Relaxed structures: HfSnPtSe6

One point defect at a time was put into HfSnPtSe6: Se vacancy (next to 1 Hf and 2 Sn); H interstitial. The perfect cell has 27 atoms. Its lattice was held, and the atoms relaxed.

HfSnPtSe6 (Cm), relaxed in r2SCAN+D3(BJ):
{"group": "Cm", "cell": {"a": 14.092, "b": 3.761, "c": 8.585, "beta": 105.5}, "sites": [["Hf", "2a", 0.3208, 0, 0.6488], ["Pt", "2a", 0.1697, 0.5, 0.3444], ["Se", "2a", 0.0247, 0.5, 0.786], ["Se", "2a", 0.1317, 0, 0.5222], ["Se", "2a", 0.1962, 0, 0.1651], ["Se", "2a", 0.3063, 0.5, 0.8679], ["Se", "2a", 0.3583, 0.5, 0.4591], ["Se", "2a", 0.4891, 0, 0.2121], ["Sn", "2a", 0.0031, 0, 0.9944]]}

HfSnPtSe6 (Cm), relaxed in r2SCAN+rVV10:
{"group": "Cm", "cell": {"a": 14.122, "b": 3.761, "c": 8.592, "beta": 105.63}, "sites": [["Hf", "2a", 0.3206, 0, 0.6482], ["Pt", "2a", 0.1698, 0.5, 0.3449], ["Se", "2a", 0.0246, 0.5, 0.7859], ["Se", "2a", 0.1317, 0, 0.5223], ["Se", "2a", 0.1961, 0, 0.1655], ["Se", "2a", 0.3065, 0.5, 0.8676], ["Se", "2a", 0.3583, 0.5, 0.4589], ["Se", "2a", 0.4893, 0, 0.2123], ["Sn", "2a", 0.0032, 0, 0.9944]]}

A neutral Se vacancy (next to 1 Hf and 2 Sn) in HfSnPtSe6 (Cm), 27-atom cell, relaxed in r2SCAN+D3(BJ):
26
Lattice="2.1922 0 -8.3002 7.0457 -5.6408 -0.0863 -7.0457 -5.6408 0.0863" pbc="T T T"
Sn 2.119 -0.065 -8.246
Sn 1.753 -4.066 -7.895
Se 4.638 -7.423 -7.251
Se 4.662 -3.718 -7.268
Se -2.399 -5.561 -7.184
Se 1.447 -9.258 -6.619
Se 1.305 -1.737 -6.371
Hf -3.16 -7.516 -5.503
Hf 4.211 -5.533 -5.427
Hf -3.083 -3.73 -5.283
Se -0.793 -7.478 -4.318
Se 6.467 -5.663 -4.334
Se -0.695 -3.753 -4.309
Se 3.013 -7.386 -3.953
Se 3.035 -3.755 -3.905
Se -4.02 -5.635 -3.788
Pt 5.399 -7.536 -2.9
Pt 5.424 -3.78 -2.942
Pt -1.66 -5.618 -2.824
Se 0.692 -9.541 -1.883
Se 0.606 -5.612 -1.769
Se 0.48 -2.149 -1.506
Se 4.643 -5.639 -1.438
Se -2.566 -3.728 -1.384
Se -2.373 -7.506 -1.347
Sn 0.125 -7.655 -0.228

A neutral Se vacancy (next to 1 Hf and 2 Sn) in HfSnPtSe6 (Cm), 27-atom cell, relaxed in rVV10:
26
Lattice="2.0483 0 -8.3477 7.0257 -5.7602 0.0301 -7.0257 -5.7602 -0.0301" pbc="T T T"
Sn 1.97 -0.055 -8.302
Sn 1.519 -4.133 -7.923
Se 4.562 -7.593 -7.262
Se -2.459 -5.7 -7.31
Se 4.566 -3.829 -7.29
Se 1.327 -9.459 -6.587
Se 1.189 -1.753 -6.343
Hf -3.2 -7.725 -5.599
Hf 4.165 -5.676 -5.407
Hf -3.123 -3.838 -5.378
Se -0.806 -7.613 -4.415
Se -0.704 -3.831 -4.406
Se 6.449 -5.772 -4.298
Se 2.906 -7.552 -3.95
Se -4.097 -5.777 -3.886
Se 2.909 -3.864 -3.9
Pt 5.324 -7.686 -2.851
Pt -1.711 -5.726 -2.878
Pt 5.343 -3.845 -2.894
Se 0.679 -9.705 -1.927
Se 0.594 -5.698 -1.782
Se 0.463 -2.205 -1.533
Se -2.465 -7.65 -1.372
Se 4.542 -5.747 -1.366
Se -2.679 -3.796 -1.429
Sn 0.101 -7.796 -0.211

A neutral Se vacancy (next to 1 Hf and 2 Sn) in HfSnPtSe6 (Cm), 27-atom cell, relaxed in r2SCAN+rVV10:
26
Lattice="2.2051 0 -8.3038 7.0601 -5.6419 -0.0935 -7.0601 -5.6419 0.0935" pbc="T T T"
Sn 2.131 -0.065 -8.25
Sn 1.767 -4.069 -7.899
Se 4.655 -7.426 -7.254
Se 4.676 -3.717 -7.272
Se -2.399 -5.562 -7.179
Se 1.458 -9.261 -6.619
Se 1.316 -1.739 -6.374
Hf -3.159 -7.516 -5.493
Hf 4.223 -5.534 -5.431
Hf -3.083 -3.731 -5.278
Se -0.788 -7.479 -4.318
Se 6.483 -5.665 -4.342
Se -0.693 -3.754 -4.309
Se 3.024 -7.387 -3.955
Se 3.045 -3.755 -3.907
Se -4.025 -5.636 -3.782
Pt 5.438 -3.781 -2.951
Pt 5.412 -7.537 -2.909
Pt -1.661 -5.619 -2.825
Se 0.692 -9.543 -1.885
Se 0.607 -5.612 -1.773
Se 0.482 -2.15 -1.509
Se 4.655 -5.64 -1.447
Se -2.568 -3.729 -1.384
Se -2.374 -7.507 -1.347
Sn 0.124 -7.655 -0.227

A neutral H interstitial in HfSnPtSe6 (Cm), 27-atom cell, relaxed in r2SCAN+D3(BJ):
28
Lattice="2.1922 0 -8.3002 7.0457 -5.6408 -0.0863 -7.0457 -5.6408 0.0863" pbc="T T T"
Sn 9.176 -5.653 -8.325
Sn 2.13 -7.509 -8.239
Sn 2.494 -3.761 -8.157
Se 4.657 -7.514 -7.248
Se -2.389 -5.648 -7.162
Se 4.877 -3.761 -7.157
Se 1.405 -9.401 -6.487
Se 1.458 -5.596 -6.505
Se 1.458 -1.925 -6.505
Hf 4.016 -5.661 -5.388
Hf -3.046 -3.761 -5.361
Hf -3.029 -7.501 -5.302
Se 6.4 -5.67 -4.379
Se -0.645 -7.492 -4.292
Se -0.685 -3.761 -4.331
Se 3.03 -7.523 -3.849
Se -4.015 -5.639 -3.763
Se 3.054 -3.761 -3.847
Pt 5.408 -7.51 -2.925
Pt 5.441 -3.761 -2.924
Pt -1.637 -5.652 -2.839
Se 0.632 -5.636 -1.777
Se 0.632 -1.885 -1.777
Se 0.633 -9.401 -1.731
H -3.86 -3.761 -1.565
Se 4.645 -5.627 -1.416
Se -2.401 -7.535 -1.329
Se -2.392 -3.761 -1.329

A neutral H interstitial in HfSnPtSe6 (Cm), 27-atom cell, relaxed in rVV10:
28
Lattice="2.0483 0 -8.3477 7.0257 -5.7602 0.0301 -7.0257 -5.7602 -0.0301" pbc="T T T"
Sn 1.934 -7.663 -8.267
Sn 8.959 -5.778 -8.237
Sn 2.367 -3.84 -8.197
Se 4.582 -7.671 -7.27
Se -2.443 -5.77 -7.3
Se 4.812 -3.84 -7.18
Se 1.323 -5.715 -6.458
Se 1.323 -1.965 -6.458
Se 1.271 -9.6 -6.431
Hf -3.073 -3.84 -5.49
Hf -3.073 -7.644 -5.413
Hf 3.953 -5.796 -5.383
Se -0.654 -7.659 -4.381
Se 6.371 -5.782 -4.351
Se -0.684 -3.84 -4.419
Se -4.092 -5.748 -3.878
Se 2.954 -3.84 -3.853
Se 2.934 -7.693 -3.848
Pt 5.34 -7.671 -2.873
Pt -1.685 -5.77 -2.903
Pt 5.363 -3.84 -2.864
Se 0.634 -5.774 -1.809
Se 0.634 -1.906 -1.809
Se 0.609 -9.6 -1.742
H -3.952 -3.84 -1.641
Se -2.508 -7.688 -1.382
Se 4.517 -5.753 -1.352
Se -2.461 -3.84 -1.369

A neutral H interstitial in HfSnPtSe6 (Cm), 27-atom cell, relaxed in r2SCAN+rVV10:
28
Lattice="2.2051 0 -8.3038 7.0601 -5.6419 -0.0935 -7.0601 -5.6419 0.0935" pbc="T T T"
Sn 9.202 -5.653 -8.336
Sn 2.142 -7.511 -8.243
Sn 2.51 -3.761 -8.16
Se 4.668 -7.516 -7.251
Se -2.392 -5.649 -7.157
Se 4.891 -3.761 -7.16
Se 1.414 -9.403 -6.49
Se 1.473 -5.595 -6.512
Se 1.473 -1.928 -6.512
Hf 4.038 -5.664 -5.382
Hf -3.047 -3.761 -5.352
Hf -3.022 -7.501 -5.289
Se 6.424 -5.667 -4.391
Se -0.637 -7.498 -4.297
Se -0.685 -3.761 -4.334
Se 3.037 -7.523 -3.851
Se -4.023 -5.641 -3.757
Se 3.065 -3.761 -3.85
Pt 5.419 -7.507 -2.939
Pt 5.456 -3.761 -2.935
Pt -1.641 -5.658 -2.845
Se 0.627 -5.636 -1.78
Se 0.627 -1.887 -1.78
Se 0.633 -9.403 -1.734
H -3.863 -3.761 -1.546
Se 4.657 -5.627 -1.422
Se -2.403 -7.537 -1.329
Se -2.39 -3.761 -1.332
